Relaxed structures: ZnSiO3

The crystal structure of ZnSiO3 was changed from C2/m to Ibam or R-3. The composition was held, and the atoms and the lattice relaxed within each structure's symmetry.

ZnSiO3 (Ibam), relaxed in PBE (VASP):
{"group": "Ibam", "cell": {"a": 9.47, "b": 11.015, "c": 5.532}, "sites": [["O", "8f", 0.2483, 0, 0.25], ["O", "8j", 0.1065, 0.3382, 0], ["O", "8j", 0.1067, 0.1639, 0.5], ["Si", "8j", 0.2492, 0.0802, 0.5], ["Zn", "8g", 0, 0.251, 0.25]]}
